Relaxed structures: Sb3AlAs4

Superlattices of Sb3AlAs4 and Sb3AlP4 were built with (100) interfaces. Each has n planes of As and then n of P, and n was varied. Indices refer to the conventional cell of the ordered crystal (Pmm2). Each stands free: its atoms and lattice relaxed, so the two kinds of layer share one in-plane lattice. The two pure crystals are given unstrained, in the same structure.

Sb3AlAs4 (Pmm2), relaxed in PBE (VASP):
{"group": "Pmm2", "cell": {"a": 4.063, "b": 11.279, "c": 4.434}, "sites": [["Al", "1d", 0.5, 0.5, 0.7105], ["As", "1a", 0, 0, 0.084], ["As", "1b", 0, 0.5, 0.0417], ["As", "2h", 0.5, 0.2723, 0.5765], ["Sb", "1c", 0.5, 0, 0.6729], ["Sb", "2g", 0, 0.2589, 0.1689]]}
